Relaxed structures: Ba2ZrSnO6

In Ba2ZrSnO6, one O atom in 24 was replaced by P, As or Se. All runs used one cell of 40 atoms, in which the atoms and the lattice relaxed.

Ba2ZrSnO6 (Fm-3m), relaxed in r2SCAN+D3(BJ):
{"group": "Fm-3m", "cell": {"a": 8.308}, "sites": [["Ba", "8c", 0.25, 0.25, 0.25], ["O", "24e", 0, 0, 0.2485], ["Sn", "4a", 0, 0, 0], ["Zr", "4b", 0, 0, 0.5]]}

P substituting for O in Ba2ZrSnO6 (Fm-3m), 1 in 24, spin-polarized, relaxed in r2SCAN:
{"group": "P4mm", "cell": {"a": 8.341, "c": 8.629}, "sites": [["Ba", "4d", 0.2527, 0.2527, 0.0028], ["Ba", "4d", 0.261, 0.261, 0.503], ["O", "1a", 0, 0, 0.0024], ["O", "1b", 0.5, 0.5, 0.0016], ["O", "1b", 0.5, 0.5, 0.501], ["O", "2c", 0, 0.5, 0.5018], ["O", "2c", 0, 0.5, 0.9979], ["O", "4e", 0, 0.2526, 0.7633], ["O", "4e", 0, 0.2535, 0.2275], ["O", "4f", 0.2498, 0.5, 0.7483], ["O", "4f", 0.2532, 0.5, 0.253], ["P", "1a", 0, 0, 0.4943], ["Sn", "1a", 0, 0, 0.228], ["Sn", "1b", 0.5, 0.5, 0.2502], ["Sn", "2c", 0, 0.5, 0.753], ["Zr", "1a", 0, 0, 0.7754], ["Zr", "1b", 0.5, 0.5, 0.7556], ["Zr", "2c", 0, 0.5, 0.2472]]}

P substituting for O in Ba2ZrSnO6 (Fm-3m), 1 in 24, spin-polarized, relaxed in PBEsol:
{"group": "P4mm", "cell": {"a": 8.304, "c": 8.59}, "sites": [["Ba", "4d", 0.2524, 0.2524, 0.0037], ["Ba", "4d", 0.2611, 0.2611, 0.5038], ["O", "1a", 0, 0, 0.0018], ["O", "1b", 0.5, 0.5, 0.0012], ["O", "1b", 0.5, 0.5, 0.5022], ["O", "2c", 0, 0.5, 0.5006], ["O", "2c", 0, 0.5, 0.9985], ["O", "4e", 0, 0.2517, 0.7628], ["O", "4e", 0, 0.2542, 0.2261], ["O", "4f", 0.2504, 0.5, 0.7474], ["O", "4f", 0.2524, 0.5, 0.2537], ["P", "1a", 0, 0, 0.4947], ["Sn", "1a", 0, 0, 0.2283], ["Sn", "1b", 0.5, 0.5, 0.2506], ["Sn", "2c", 0, 0.5, 0.753], ["Zr", "1a", 0, 0, 0.7752], ["Zr", "1b", 0.5, 0.5, 0.7558], ["Zr", "2c", 0, 0.5, 0.2481]]}

P substituting for O in Ba2ZrSnO6 (Fm-3m), 1 in 24, spin-polarized, relaxed in r2SCAN+D3(BJ):
{"group": "P4mm", "cell": {"a": 8.318, "c": 8.601}, "sites": [["Ba", "4d", 0.2392, 0.2392, 0.4971], ["Ba", "4d", 0.2473, 0.2473, 0.9973], ["O", "1a", 0, 0, 0.499], ["O", "1a", 0, 0, 0.9982], ["O", "1b", 0.5, 0.5, 0.9975], ["O", "2c", 0, 0.5, 0.0021], ["O", "2c", 0, 0.5, 0.4982], ["O", "4e", 0, 0.2469, 0.7469], ["O", "4e", 0, 0.2502, 0.2517], ["O", "4f", 0.2466, 0.5, 0.7722], ["O", "4f", 0.2474, 0.5, 0.237], ["P", "1b", 0.5, 0.5, 0.5055], ["Sn", "1a", 0, 0, 0.7497], ["Sn", "1b", 0.5, 0.5, 0.7718], ["Sn", "2c", 0, 0.5, 0.2471], ["Zr", "1a", 0, 0, 0.2446], ["Zr", "1b", 0.5, 0.5, 0.2247], ["Zr", "2c", 0, 0.5, 0.7526]]}

As substituting for O in Ba2ZrSnO6 (Fm-3m), 1 in 24, spin-polarized, relaxed in r2SCAN:
{"group": "P4mm", "cell": {"a": 8.341, "c": 8.688}, "sites": [["As", "1b", 0.5, 0.5, 0.5058], ["Ba", "4d", 0.2365, 0.2365, 0.4964], ["Ba", "4d", 0.2473, 0.2473, 0.9971], ["O", "1a", 0, 0, 0.4985], ["O", "1a", 0, 0, 0.9983], ["O", "1b", 0.5, 0.5, 0.9982], ["O", "2c", 0, 0.5, 0.0021], ["O", "2c", 0, 0.5, 0.4981], ["O", "4e", 0, 0.2466, 0.7465], ["O", "4e", 0, 0.2499, 0.2518], ["O", "4f", 0.246, 0.5, 0.7759], ["O", "4f", 0.2472, 0.5, 0.2347], ["Sn", "1a", 0, 0, 0.7502], ["Sn", "1b", 0.5, 0.5, 0.7755], ["Sn", "2c", 0, 0.5, 0.2463], ["Zr", "1a", 0, 0, 0.2426], ["Zr", "1b", 0.5, 0.5, 0.2219], ["Zr", "2c", 0, 0.5, 0.7535]]}

As substituting for O in Ba2ZrSnO6 (Fm-3m), 1 in 24, spin-polarized, relaxed in PBEsol:
{"group": "P4mm", "cell": {"a": 8.305, "c": 8.651}, "sites": [["As", "1b", 0.5, 0.5, 0.5055], ["Ba", "4d", 0.2362, 0.2362, 0.4953], ["Ba", "4d", 0.2477, 0.2477, 0.996], ["O", "1a", 0, 0, 0.4972], ["O", "1a", 0, 0, 0.9987], ["O", "1b", 0.5, 0.5, 0.999], ["O", "2c", 0, 0.5, 0.0017], ["O", "2c", 0, 0.5, 0.4996], ["O", "4e", 0, 0.2474, 0.7455], ["O", "4e", 0, 0.2493, 0.253], ["O", "4f", 0.2452, 0.5, 0.7778], ["O", "4f", 0.2481, 0.5, 0.2351], ["Sn", "1a", 0, 0, 0.7497], ["Sn", "1b", 0.5, 0.5, 0.7754], ["Sn", "2c", 0, 0.5, 0.2462], ["Zr", "1a", 0, 0, 0.2423], ["Zr", "1b", 0.5, 0.5, 0.2223], ["Zr", "2c", 0, 0.5, 0.7523]]}

As substituting for O in Ba2ZrSnO6 (Fm-3m), 1 in 24, spin-polarized, relaxed in r2SCAN+D3(BJ):
{"group": "P4mm", "cell": {"a": 8.318, "c": 8.66}, "sites": [["As", "1a", 0, 0, 0.4944], ["Ba", "4d", 0.2528, 0.2528, 0.0028], ["Ba", "4d", 0.2632, 0.2632, 0.5035], ["O", "1a", 0, 0, 0.0019], ["O", "1b", 0.5, 0.5, 0.0019], ["O", "1b", 0.5, 0.5, 0.5014], ["O", "2c", 0, 0.5, 0.5018], ["O", "2c", 0, 0.5, 0.9978], ["O", "4e", 0, 0.2528, 0.7651], ["O", "4e", 0, 0.2539, 0.2244], ["O", "4f", 0.25, 0.5, 0.7482], ["O", "4f", 0.2534, 0.5, 0.2536], ["Sn", "1a", 0, 0, 0.2247], ["Sn", "1b", 0.5, 0.5, 0.2499], ["Sn", "2c", 0, 0.5, 0.7536], ["Zr", "1a", 0, 0, 0.778], ["Zr", "1b", 0.5, 0.5, 0.7571], ["Zr", "2c", 0, 0.5, 0.2468]]}

Se substituting for O in Ba2ZrSnO6 (Fm-3m), 1 in 24, relaxed in r2SCAN:
{"group": "P4mm", "cell": {"a": 8.328, "c": 8.69}, "sites": [["Ba", "4d", 0.2376, 0.2376, 0.4969], ["Ba", "4d", 0.247, 0.247, 0.998], ["O", "1a", 0, 0, 0.4986], ["O", "1a", 0, 0, 0.9984], ["O", "1b", 0.5, 0.5, 0.9995], ["O", "2c", 0, 0.5, 0.0011], ["O", "2c", 0, 0.5, 0.4984], ["O", "4e", 0, 0.2469, 0.7468], ["O", "4e", 0, 0.2501, 0.2515], ["O", "4f", 0.2472, 0.5, 0.2341], ["O", "4f", 0.2479, 0.5, 0.774], ["Se", "1b", 0.5, 0.5, 0.5054], ["Sn", "1a", 0, 0, 0.75], ["Sn", "1b", 0.5, 0.5, 0.7765], ["Sn", "2c", 0, 0.5, 0.2463], ["Zr", "1a", 0, 0, 0.2442], ["Zr", "1b", 0.5, 0.5, 0.2222], ["Zr", "2c", 0, 0.5, 0.7542]]}

Se substituting for O in Ba2ZrSnO6 (Fm-3m), 1 in 24, relaxed in PBEsol:
{"group": "P4mm", "cell": {"a": 8.291, "c": 8.653}, "sites": [["Ba", "4d", 0.2526, 0.2526, 0.0025], ["Ba", "4d", 0.2627, 0.2627, 0.5035], ["O", "1a", 0, 0, 0], ["O", "1b", 0.5, 0.5, 0.0011], ["O", "1b", 0.5, 0.5, 0.5027], ["O", "2c", 0, 0.5, 0.5007], ["O", "2c", 0, 0.5, 0.9996], ["O", "4e", 0, 0.2519, 0.766], ["O", "4e", 0, 0.2527, 0.2249], ["O", "4f", 0.2505, 0.5, 0.7476], ["O", "4f", 0.2523, 0.5, 0.254], ["Se", "1a", 0, 0, 0.495], ["Sn", "1a", 0, 0, 0.2237], ["Sn", "1b", 0.5, 0.5, 0.2501], ["Sn", "2c", 0, 0.5, 0.7534], ["Zr", "1a", 0, 0, 0.7777], ["Zr", "1b", 0.5, 0.5, 0.7557], ["Zr", "2c", 0, 0.5, 0.2463]]}

Se substituting for O in Ba2ZrSnO6 (Fm-3m), 1 in 24, relaxed in r2SCAN+D3(BJ):
{"group": "P4mm", "cell": {"a": 8.305, "c": 8.661}, "sites": [["Ba", "4d", 0.2531, 0.2531, 0.002], ["Ba", "4d", 0.2623, 0.2623, 0.503], ["O", "1a", 0, 0, 0.0006], ["O", "1b", 0.5, 0.5, 0.0017], ["O", "1b", 0.5, 0.5, 0.5014], ["O", "2c", 0, 0.5, 0.5015], ["O", "2c", 0, 0.5, 0.9988], ["O", "4e", 0, 0.252, 0.2262], ["O", "4e", 0, 0.2528, 0.7656], ["O", "4f", 0.2498, 0.5, 0.7484], ["O", "4f", 0.2531, 0.5, 0.2533], ["Se", "1a", 0, 0, 0.4947], ["Sn", "1a", 0, 0, 0.2237], ["Sn", "1b", 0.5, 0.5, 0.2501], ["Sn", "2c", 0, 0.5, 0.7536], ["Zr", "1a", 0, 0, 0.7777], ["Zr", "1b", 0.5, 0.5, 0.7556], ["Zr", "2c", 0, 0.5, 0.2462]]}
